Relaxed structures: Pt3Li3ZnSn

In Pt3Li3ZnSn, a fraction x of the Sn atoms was replaced by Ge. Every composition used one cell of 16 atoms with 2 of these sites, and the atoms and the lattice relaxed.

Pt3Li3ZnGe (Pmm2), relaxed in LDA (VASP):
{"group": "Pmm2", "cell": {"a": 4.206, "b": 5.481, "c": 4.7}, "sites": [["Ge", "1d", 0.5, 0.5, 0.6618], ["Li", "1c", 0.5, 0, 0.7026], ["Li", "2h", 0.5, 0.2696, 0.1588], ["Pt", "1b", 0, 0.5, 0.3287], ["Pt", "2g", 0, 0.246, 0.8325], ["Zn", "1a", 0, 0, 0.3244]]}
